Crystal record: MgZn5TeSSe4 (Cm)

This crystal was modelled from MgZn5S2Se4 (Cm; itself made from ZnSe by substitution) by replacing 50% of the S by Te in an ordered pattern.

How was it computed?
r2SCAN: meta-GGA DFT (our DFT code), gave the structure
HSE06: hybrid DFT (VASP), at the r2SCAN geometry
PBEsol: plane-wave DFT (our DFT code), relaxed for itself

Computing times, on virtual CPUs of a shared AMD EPYC server
Method | k-points | One run
r2SCAN (our DFT code) | 6×4×6 | 4 min on 1 CPU
PBEsol (our DFT code) | 6×4×6 | 2.8 min on 1 CPU
MVS (VASP) | 6×4×6 | not given
r2SCAN+D3(BJ) (our DFT code) | 6×4×6 | 95 s on 1 CPU
r2SCAN0 (VASP) | 3×2×3 | not given
HSE06 (VASP) | 3×2×3 | not given
One run is the wall time to compute the 12-atom cell from scratch, at fixed geometry with those k-points, plus any analysis of its bands, orbitals and charges, which differs between methods.

Spin-orbit coupling is left out of the properties listed below, though the crystal holds Te. The formation energy's elemental references include the S8 molecule.

What does the calculation predict?
Band gap (eV): r2SCAN gives 1.37, HSE06 gives 1.88, PBEsol gives 0.75
Formation energy (eV/atom): r2SCAN gives −0.876, PBEsol gives −0.693
Volume per atom (Å³): r2SCAN gives 23.73, PBEsol gives 23.31
Mean static permittivity: r2SCAN gives 9.2

In r2SCAN the gap is direct; the valence edge is mainly Te p; the conduction edge is mainly Zn s. r2SCAN0 typically makes a semiconductor's gap 0.7 eV too wide. The hybrid r2SCAN0 in the program VASP disagrees on the band gap, giving 2.85 eV.

What is known of its stability?
At 0 K, r2SCAN finds no imaginary vibration at the zone centre. Its r2SCAN energy of mixing from MgZn5S2Se4 and MgZn5Te2Se4 in the Cm structure is +20 meV/atom.

Where are the atoms?
The crystal is monoclinic (Cm). Its primitive cell in extended XYZ format, in Å:
12
Lattice="0 -4.0432 0 -6.6716 0 0.0215 0.0104 2.0216 -10.5546" pbc="T T T"
Mg -3.151 0 -4.508
Te -4.213 -2.022 -5.938
S -0.732 0 -4.645
Zn -0.009 0 -2.385
Zn -3.335 -2.022 -1.136
Zn -0.139 -2.022 -5.805
Zn 0.006 0 -9.404
Zn -3.294 -2.022 -8.362
Se -4.212 0 -2.212
Se -0.853 -2.022 -1.203
Se -4.186 0 -9.426
Se -0.837 -2.022 -8.222